Crystal record: Co11CuO16 (P2/m)

The starting structure is Materials Project mp-757448.

VASP relaxed the atoms and the lattice in PBE+U, with PBE PAW potentials (O, Co, Cu), a 520 eV cutoff, Gaussian smearing of 0.05 eV, U = 3.32 eV on Co d and 4×4×3 k-points along the computed cell's own vectors. r2SCAN was run once at that geometry, with no U, from the same starting spins. The spins are collinear and spin–orbit coupling is left out, so no moment has an orbital part. An atom's moment is the part within a sphere round it, so the atoms' moments needn't add up to the cell's. In a test, such moments on V to Ni lay typically 0.2 to 0.4 μB from measured ordered moments. In a test, a search of spin orders like the one below ended with antiparallel spins for three in four known antiferromagnets, and with parallel ones for seven in eight ferromagnets.

Computing times, on virtual CPUs of a shared Intel Xeon server
Method | k-points | Work | Runs | Total CPU time
PBE+U (VASP) | 4×4×3 | 1 cell of 28 atoms, relaxed | 27 | 47 h
r2SCAN (VASP) | 4×4×3 | 1 cell of 28 atoms, fixed geometry | 1 | 2.5 h
A total includes any relaxation, mostly from another method's geometry, and further runs for band edges, spin states, other properties or references, whose cells and meshes can differ.

In a metal, r2SCAN tends to overstate moments. The PBE+U formation energy is against the pure elements, each relaxed by the same method but with no U on Co. It includes the fitted corrections of Wang et al. (2021) that the Materials Project uses: −0.687 eV for each O and −1.638 eV for each Co. In a test on known compounds, such values lay typically 0.05 eV per atom from measured enthalpies, and over 0.18 in one case of ten. It doesn't show whether the crystal is stable against other compounds.

Net spin moment of the 28-atom cell: PBE+U gives 1.97 μB, r2SCAN gives 2.00 μB
Formation energy: PBE+U gives −1.340 eV/atom
Volume: PBE+U gives 9.71 Å³ per atom

In PBE+U the state given has antiparallel spins that don't cancel, and no gap or one of under 0.1 eV. Its spins started with sizes of 0.6 μB on some of the Co. The crystal was first relaxed from a start with parallel spins, and two other patterns of signs were then tried at that geometry. The lower lay 4 meV per atom of Co below the first state, so it was relaxed in its turn and was taken further. The first had parallel spins, with a net moment of 12.33 μB for this cell. So small a difference leaves the true order open. While the symmetry was kept, the lowest of these states had partly filled d levels and no gap. So it was relaxed again with no symmetry, which lets the d orbitals fill otherwise. That lowered it by 9 meV per atom, and gave the structure and values here. The orders weren't compared again. Any distortions of under 0.02 Å were then averaged out.

The crystal is monoclinic (P2/m). Its 28-atom cell in JSON:
{"lattice_angstrom": [[5.7848, 0.0, -0.0082], [0.0, 5.7613, 0.0], [-0.0399, 0.0, 8.1607]], "species": ["O", "O", "O", "O", "O", "O", "O", "O", "O", "O", "O", "O", "O", "O", "O", "O", "Co", "Co", "Co", "Co", "Co", "Co", "Co", "Co", "Co", "Co", "Co", "Cu"], "fractional": [[0.0295, 0.4996, 0.7352], [0.4743, 0.4996, 0.7339], [0.4755, 0.9996, 0.7621], [0.034, 0.9996, 0.7533], [0.2601, 0.2285, 0.9824], [0.2601, 0.7707, 0.9824], [0.7399, 0.2285, 0.0159], [0.7399, 0.7707, 0.0159], [0.5244, 0.9996, 0.2362], [0.9659, 0.9996, 0.2449], [0.5257, 0.4996, 0.2643], [0.9705, 0.4996, 0.2631], [0.7494, 0.2784, 0.4862], [0.7494, 0.7208, 0.4862], [0.2506, 0.7208, 0.5121], [0.2506, 0.2784, 0.5121], [0.7513, 0.9996, 0.623], [0.2534, 0.2503, 0.7473], [0.2534, 0.7489, 0.7473], [0.7505, 0.4996, 0.8738], [0.5, 0.9996, 0.9991], [0.2495, 0.4996, 0.1245], [0.7466, 0.2503, 0.251], [0.7466, 0.7489, 0.251], [0.2486, 0.9996, 0.3753], [0.5, 0.4996, 0.4991], [0.0, 0.4996, 0.4991], [0.0, 0.9996, 0.9991]]}

Spin moments in μB, in the same order of atoms:
PBE+U: −0.02 −0.02 0.03 0.16 0.16 0.16 0.11 0.11 −0.02 0.11 0.03 0.02 0.03 0.03 −0.02 −0.02 2.66 0.01 0.01 −2.61 0.02 2.68 0.00 0.00 −2.62 0.02 0.00 0.82
r2SCAN: −0.04 −0.04 0.04 0.18 0.18 0.18 0.08 0.08 −0.04 0.07 0.05 0.04 0.05 0.05 −0.04 −0.04 2.60 0.02 0.02 −2.52 0.03 2.62 0.01 0.01 −2.54 0.01 0.00 0.84